Relaxed structures: CaCl2

In CaCl2, every Cl atom was replaced by F or I. Each began in the structure of CaCl2, and the atoms and the lattice relaxed within its symmetry.

CaCl2 (P42/mnm), relaxed in r2SCAN (VASP):
{"group": "P4_2/mnm", "cell": {"a": 6.409, "c": 4.171}, "sites": [["Ca", "2a", 0, 0, 0], ["Cl", "4f", 0.1971, 0.8029, 0.5]]}

CaCl2 (P42/mnm), relaxed in WC (GPAW):
{"group": "P4_2/mnm", "cell": {"a": 6.347, "c": 4.142}, "sites": [["Ca", "2a", 0, 0, 0], ["Cl", "4f", 0.1964, 0.8036, 0.5]]}

CaCl2 (P42/mnm), relaxed in LDA (CP2K):
{"group": "P4_2/mnm", "cell": {"a": 6.238, "c": 4.125}, "sites": [["Ca", "2a", 0, 0, 0], ["Cl", "4f", 0.1961, 0.8039, 0.5]]}

CaF2 (P42/mnm), relaxed in r2SCAN (VASP):
{"group": "P4_2/mnm", "cell": {"a": 5.177, "c": 3.575}, "sites": [["Ca", "2a", 0, 0, 0], ["F", "4f", 0.1924, 0.8076, 0.5]]}

CaI2 (P42/mnm), relaxed in r2SCAN (VASP):
{"group": "P4_2/mnm", "cell": {"a": 7.429, "c": 4.667}, "sites": [["Ca", "2a", 0, 0, 0], ["I", "4f", 0.1992, 0.8008, 0.5]]}

CaI2 (P42/mnm), relaxed in PBEsol (VASP):
{"group": "P4_2/mnm", "cell": {"a": 7.325, "c": 4.605}, "sites": [["Ca", "2a", 0, 0, 0], ["I", "4f", 0.1991, 0.8009, 0.5]]}

CaI2 (P42/mnm), relaxed in WC (GPAW):
{"group": "P4_2/mnm", "cell": {"a": 7.33, "c": 4.611}, "sites": [["Ca", "2a", 0, 0, 0], ["I", "4f", 0.1989, 0.8011, 0.5]]}

CaI2 (P42/mnm), relaxed in LDA (CP2K):
{"group": "P4_2/mnm", "cell": {"a": 7.214, "c": 4.561}, "sites": [["Ca", "2a", 0, 0, 0], ["I", "4f", 0.1989, 0.8011, 0.5]]}
